Computed properties of Sc2B3N5 (Fmm2)

This crystal was built from Al2B3N5 (Fmm2; itself made from BN by substitution) by replacing Al by Sc.

rev-vdW-DF2: plane-wave DFT (VASP), gave the structure
r2SCAN+rVV10: meta-GGA DFT (VASP), at the rev-vdW-DF2 geometry

Computing times, on virtual CPUs of a shared server
Method | k-points | One run
rev-vdW-DF2 (VASP) | 8×8×8 | 5.8 min on 1 CPU
r2SCAN+rVV10 (VASP) | 8×8×8 | 6 min on 2 CPUs
One run is the wall time to compute the 10-atom cell from scratch, at fixed geometry with those k-points, plus any analysis of its bands, orbitals and charges, which differs between methods.

A machine-learned potential finds that this structure, once disturbed, distorts and gains at least 175 meV per atom. In rev-vdW-DF2, the valence edge lies off the points of symmetry and was only roughly located, which at times puts the hole mass 10% or more off.

The crystal is orthorhombic (Fmm2). Its primitive cell in extended XYZ format, in Å:
10
Lattice="2.8958 0 2.5537 2.8958 0 -2.5537 0 7.0284 2.5537" pbc="T T T"
B 2.896 0 1.794
B 2.896 2.767 1.413
B 2.896 4.262 3.967
N 2.896 5.698 3.639
N 2.896 0 -1.902
N 2.896 1.33 1.086
N 2.896 3.324 2.779
N 2.896 3.704 0.225
Sc 2.896 5.316 1.586
Sc 2.896 1.712 -0.968

Sc has 4 N at 1.95 to 2.32 Å; B has 3 N at 1.41 to 1.51 Å.

Property | rev-vdW-DF2 | r2SCAN+rVV10
Band gap (eV) | 0.54 | 0.89
Formation energy (eV/atom) | −1.127 | n/a
Volume per atom (Å³) | 10.39 | n/a
Harmonic-mean electron mass (m_e) | 0.426 | n/a
Harmonic-mean hole mass (m_e) | 1.33 | n/a

In rev-vdW-DF2 the gap is indirect; the valence edge is mainly N p; the conduction edge is mainly B p and Sc d.